Relaxed structures: NbSSe

In a sheet of NbSSe, every S atom was replaced by O or Te. Each began in the structure of NbSSe, and the atoms and the in-plane lattice relaxed within its symmetry.

A sheet of NbOSe, relaxed in PBEsol (GPAW):
3
Lattice="0 3.178 0 -2.7522 -1.589 0 0 0 15.9406" pbc="T T F"
O -1.835 0 6.677
Nb 0 0 7.657
Se -1.835 0 9.473
